Relaxed structures: CsPbBr3

In CsPbBr3, a fraction x of the Br atoms was replaced by Cl. Every composition used one cell of 10 atoms with 6 of these sites, and the atoms and the lattice relaxed.

CsPbBr3 (Cmcm), relaxed in SOGGA (VASP):
{"group": "Cmcm", "cell": {"a": 4.438, "b": 14.462, "c": 11.475}, "sites": [["Br", "4c", 0, 0.0543, 0.25], ["Br", "8f", 0, 0.3619, 0.0413], ["Cs", "4c", 0, 0.2515, 0.75], ["Pb", "4a", 0, 0, 0]]}

CsPbBr3 (Cmcm), relaxed in r2SCAN+SOC (our DFT code):
{"group": "Cmcm", "cell": {"a": 4.507, "b": 14.811, "c": 11.612}, "sites": [["Br", "4c", 0, 0.0541, 0.25], ["Br", "8f", 0, 0.3638, 0.0424], ["Cs", "4c", 0, 0.2517, 0.75], ["Pb", "4a", 0, 0, 0]]}

CsPbBr3 (Cmcm), relaxed in LDA (CP2K) (doubtful: it relaxed to a cell whose proportions differ from the given one's by over 8%):
{"group": "Cmcm", "cell": {"a": 4.392, "b": 13.768, "c": 11.457}, "sites": [["Br", "4c", 0, 0.05, 0.25], ["Br", "8f", 0, 0.3563, 0.0379], ["Cs", "4c", 0, 0.2484, 0.75], ["Pb", "4a", 0, 0, 0]]}

CsPbBr2Cl (Cmc21), relaxed in PBEsol (our DFT code):
{"group": "Cmc2_1", "cell": {"a": 4.371, "b": 14.174, "c": 11.498}, "sites": [["Br", "4a", 0, 0.0541, 0.2491], ["Br", "4a", 0, 0.3637, 0.0402], ["Cl", "4a", 0, 0.3614, 0.4587], ["Cs", "4a", 0, 0.2459, 0.7536], ["Pb", "4a", 0, 0.0071, 0.9984]]}

CsPbBr2Cl (Cmc21), relaxed in r2SCAN (our DFT code):
{"group": "Cmc2_1", "cell": {"a": 4.43, "b": 14.375, "c": 11.649}, "sites": [["Br", "4a", 0, 0.052, 0.2486], ["Br", "4a", 0, 0.3647, 0.0396], ["Cl", "4a", 0, 0.3625, 0.4597], ["Cs", "4a", 0, 0.2458, 0.7535], ["Pb", "4a", 0, 0.0072, 0.9986]]}

CsPbBr2Cl (Cmc21), relaxed in r2SCAN+SOC (our DFT code):
{"group": "Cmc2_1", "cell": {"a": 4.426, "b": 14.357, "c": 11.642}, "sites": [["Br", "4a", 0, 0.0516, 0.248], ["Br", "4a", 0, 0.3653, 0.0392], ["Cl", "4a", 0, 0.3613, 0.4603], ["Cs", "4a", 0, 0.2456, 0.7535], ["Pb", "4a", 0, 0.0077, 0.999]]}

Cs2Pb2Br3Cl3 (Cm), relaxed in HSE06 (our DFT code):
{"group": "Cm", "cell": {"a": 15.035, "b": 4.451, "c": 11.214, "beta": 90.25}, "sites": [["Br", "2a", 0.059, 0, 0.7536], ["Br", "2a", 0.1271, 0.5, 0.4484], ["Br", "2a", 0.3723, 0, 0.9553], ["Cl", "2a", 0.1315, 0.5, 0.0513], ["Cl", "2a", 0.3676, 0, 0.5414], ["Cl", "2a", 0.4364, 0.5, 0.2531], ["Cs", "2a", 0.2494, 0.5, 0.7455], ["Cs", "2a", 0.2578, 0, 0.2475], ["Pb", "2a", 0.007, 0, 0.0088], ["Pb", "2a", 0.4919, 0.5, 0.495]]}

Cs2Pb2Br3Cl3 (Cm), relaxed in PBEsol (our DFT code):
{"group": "Cm", "cell": {"a": 14.447, "b": 4.367, "c": 11.142, "beta": 90.2}, "sites": [["Br", "2a", 0.056, 0, 0.7521], ["Br", "2a", 0.1317, 0.5, 0.4519], ["Br", "2a", 0.3683, 0, 0.9576], ["Cl", "2a", 0.1378, 0.5, 0.0479], ["Cl", "2a", 0.3621, 0, 0.5401], ["Cl", "2a", 0.438, 0.5, 0.2515], ["Cs", "2a", 0.2511, 0.5, 0.7462], ["Cs", "2a", 0.256, 0, 0.2478], ["Pb", "2a", 0.0077, 0, 0.0092], ["Pb", "2a", 0.4914, 0.5, 0.4957]]}

Cs2Pb2Br3Cl3 (Cm), relaxed in r2SCAN (our DFT code):
{"group": "Cm", "cell": {"a": 14.621, "b": 4.424, "c": 11.299, "beta": 90.22}, "sites": [["Br", "2a", 0.0538, 0, 0.7528], ["Br", "2a", 0.1309, 0.5, 0.4519], ["Br", "2a", 0.3687, 0, 0.9588], ["Cl", "2a", 0.1369, 0.5, 0.0472], ["Cl", "2a", 0.3628, 0, 0.5389], ["Cl", "2a", 0.4406, 0.5, 0.2523], ["Cs", "2a", 0.2515, 0.5, 0.7463], ["Cs", "2a", 0.2556, 0, 0.2478], ["Pb", "2a", 0.0077, 0, 0.0088], ["Pb", "2a", 0.4913, 0.5, 0.4952]]}

Cs2Pb2Br3Cl3 (Cm), relaxed in SOGGA (VASP):
{"group": "Cm", "cell": {"a": 14.342, "b": 4.354, "c": 11.146, "beta": 90.17}, "sites": [["Br", "2a", 0.0541, 0, 0.7519], ["Br", "2a", 0.1324, 0.5, 0.4532], ["Br", "2a", 0.3679, 0, 0.9586], ["Cl", "2a", 0.1386, 0.5, 0.0465], ["Cl", "2a", 0.3615, 0, 0.5393], ["Cl", "2a", 0.4395, 0.5, 0.2514], ["Cs", "2a", 0.2513, 0.5, 0.7466], ["Cs", "2a", 0.2556, 0, 0.2479], ["Pb", "2a", 0.0079, 0, 0.0091], ["Pb", "2a", 0.4912, 0.5, 0.4956]]}

Cs2Pb2Br3Cl3 (Cm), relaxed in r2SCAN+SOC (our DFT code):
{"group": "Cm", "cell": {"a": 14.598, "b": 4.421, "c": 11.304, "beta": 90.21}, "sites": [["Br", "2a", 0.0535, 0, 0.7542], ["Br", "2a", 0.13, 0.5, 0.4523], ["Br", "2a", 0.3696, 0, 0.9592], ["Cl", "2a", 0.1388, 0.5, 0.0454], ["Cl", "2a", 0.3612, 0, 0.5385], ["Cl", "2a", 0.4406, 0.5, 0.254], ["Cs", "2a", 0.2519, 0.5, 0.7466], ["Cs", "2a", 0.2552, 0, 0.2478], ["Pb", "2a", 0.0088, 0, 0.0077], ["Pb", "2a", 0.4904, 0.5, 0.4944]]}

Cs2Pb2Br3Cl3 (Cm), relaxed in LDA (CP2K) (doubtful: it relaxed to a cell whose proportions differ from the given one's by over 8%):
{"group": "Cm", "cell": {"a": 13.508, "b": 4.31, "c": 11.175, "beta": 90.21}, "sites": [["Br", "2a", 0.0473, 0, 0.7517], ["Br", "2a", 0.1387, 0.5, 0.4589], ["Br", "2a", 0.3617, 0, 0.9635], ["Cl", "2a", 0.1464, 0.5, 0.041], ["Cl", "2a", 0.3541, 0, 0.5349], ["Cl", "2a", 0.4461, 0.5, 0.2512], ["Cs", "2a", 0.2523, 0, 0.2483], ["Cs", "2a", 0.2543, 0.5, 0.7472], ["Pb", "2a", 0.0091, 0, 0.0084], ["Pb", "2a", 0.4899, 0.5, 0.4948]]}

Cs2Pb2BrCl5 (Cm), relaxed in r2SCAN+SOC (our DFT code):
{"group": "Cm", "cell": {"a": 14.541, "b": 4.374, "c": 11.003, "beta": 90.33}, "sites": [["Br", "2a", 0.3675, 0, 0.5466], ["Cl", "2a", 0.0576, 0, 0.7482], ["Cl", "2a", 0.1282, 0.5, 0.0463], ["Cl", "2a", 0.1379, 0.5, 0.4547], ["Cl", "2a", 0.3666, 0, 0.9564], ["Cl", "2a", 0.442, 0.5, 0.2462], ["Cs", "2a", 0.2426, 0.5, 0.7576], ["Cs", "2a", 0.2527, 0, 0.2454], ["Pb", "2a", 0.0074, 0, 0.498], ["Pb", "2a", 0.4976, 0.5, 0.0005]]}

CsPbCl3 (Cmcm), relaxed in HSE06 (our DFT code):
{"group": "Cmcm", "cell": {"a": 4.367, "b": 14.727, "c": 10.93}, "sites": [["Cl", "4c", 0, 0.0615, 0.25], ["Cl", "8f", 0, 0.3712, 0.0473], ["Cs", "4c", 0, 0.2546, 0.75], ["Pb", "4a", 0, 0, 0]]}

CsPbCl3 (Cmcm), relaxed in PBEsol (our DFT code):
{"group": "Cmcm", "cell": {"a": 4.287, "b": 14.202, "c": 10.857}, "sites": [["Cl", "4c", 0, 0.0598, 0.25], ["Cl", "8f", 0, 0.3666, 0.0452], ["Cs", "4c", 0, 0.2529, 0.75], ["Pb", "4a", 0, 0, 0]]}

CsPbCl3 (Cmcm), relaxed in r2SCAN (our DFT code):
{"group": "Cmcm", "cell": {"a": 4.34, "b": 14.28, "c": 11.035}, "sites": [["Cl", "4c", 0, 0.0559, 0.25], ["Cl", "8f", 0, 0.3664, 0.0436], ["Cs", "4c", 0, 0.2524, 0.75], ["Pb", "4a", 0, 0, 0]]}

CsPbCl3 (Cmcm), relaxed in r2SCAN+SOC (our DFT code):
{"group": "Cmcm", "cell": {"a": 4.337, "b": 14.241, "c": 11.042}, "sites": [["Cl", "4c", 0, 0.0551, 0.25], ["Cl", "8f", 0, 0.3661, 0.0431], ["Cs", "4c", 0, 0.2522, 0.75], ["Pb", "4a", 0, 0, 0]]}

CsPbCl3 (Cmcm), relaxed in LDA (CP2K) (doubtful: it relaxed to a cell whose proportions differ from the given one's by over 8%):
{"group": "Cmcm", "cell": {"a": 4.238, "b": 13.084, "c": 10.947}, "sites": [["Cl", "4c", 0, 0.0479, 0.25], ["Cl", "8f", 0, 0.3576, 0.0381], ["Cs", "4c", 0, 0.2491, 0.75], ["Pb", "4a", 0, 0, 0]]}
